Computed properties of Cu5ZnS4Te2 (P3m1)

The starting structure is that of CuS (P6_3/mmc), with 1/3 of the S replaced by Te and 1/6 of the Cu replaced by Zn in one ordered arrangement.

We optimised the atoms and lattice with plane-wave PBE+D3(BJ) in VASP, keeping the symmetry.

Computing times, on virtual CPUs of a shared server
Method | k-points | One run
PBE+D3(BJ) (VASP) | 9×9×2 | 4.9 min on 2 CPUs
One run is the wall time to compute the 12-atom cell from scratch, at fixed geometry with those k-points, plus any analysis of its bands, orbitals and charges, which differs between methods.

The density of states is a broadened average over interpolated bands, and can be 20% or more from the value at the Fermi level itself. The formation energy's elemental references include the S8 molecule.

Method | Formation energy (eV/atom) | Density of states within 0.4 eV of E_F (states/eV per atom)
PBE+D3(BJ) | −0.184 | 0.42

Trigonal, P3m1 (No. 156), with a = 3.789 Å, c = 18.656 Å
S 1c (2/3, 1/3, 0.0696), 1c (2/3, 1/3, 0.4009), 1c (2/3, 1/3, 0.9561), 1a (0, 0, 0.2318)
Cu 1b (1/3, 2/3, 0.6457), 1a (0, 0, 0.1075), 1b (1/3, 2/3, 0.9248), 1a (0, 0, 0.7125), 1b (1/3, 2/3, 0.2184)
Zn 1a (0, 0, 0.3671)
Te 1c (2/3, 1/3, 0.5789), 1b (1/3, 2/3, 0.7868)